Relaxed structures: TiSiC2

The amount of Bi in TiSiC2 was varied, by putting it in place of one Ti atom in cells of 32 and 16 atoms. In each cell the atoms and the lattice relaxed.

Bi substituting for Ti in TiSiC2 (P63mc), 12.5% Bi, relaxed in PBE (VASP):
{"group": "P3m1", "cell": {"a": 6.415, "c": 10.894}, "sites": [["Bi", "1a", 0, 0, 0.9331], ["C", "1a", 0, 0, 0.7249], ["C", "1b", "1/3", "2/3", 0.2452], ["C", "1c", "2/3", "1/3", 0.0114], ["C", "1c", "2/3", "1/3", 0.509], ["C", "3d", 0.0004, 0.5002, 0.7397], ["C", "3d", 0.1671, 0.3343, 0.5075], ["C", "3d", 0.182, 0.3639, 0.0197], ["C", "3d", 0.3336, 0.1668, 0.2431], ["Si", "1c", "2/3", "1/3", 0.1894], ["Si", "1c", "2/3", "1/3", 0.6855], ["Si", "3d", 0.1674, 0.3347, 0.1948], ["Si", "3d", 0.1707, 0.3414, 0.681], ["Ti", "1b", "1/3", "2/3", 0.4364], ["Ti", "3d", 0.3344, 0.1672, 0.4368], ["Ti", "3d", 0.5016, 0.0033, 0.9351]]}

Bi substituting for Ti in TiSiC2 (P63mc), 25% Bi, spin-polarized, relaxed in PBE (VASP):
16
Lattice="3.2409 0 0 -1.6204 2.8067 0 0 0 22.8365" pbc="T T T"
C 0 0 -0.002
Si 0 0 1.91
C 0 1.871 2.48
Ti 0 1.871 4.56
C 0 0 5.304
Si 0 0 7.231
C 1.62 0.936 7.651
Bi 1.62 0.936 11.067
C 0 0 12.262
Si 0 0 14.123
C 0 1.871 14.674
Ti 0 1.871 16.753
C 0 0 17.516
Si 0 0 19.428
C 1.62 0.936 19.996
Ti 1.62 0.936 22.075
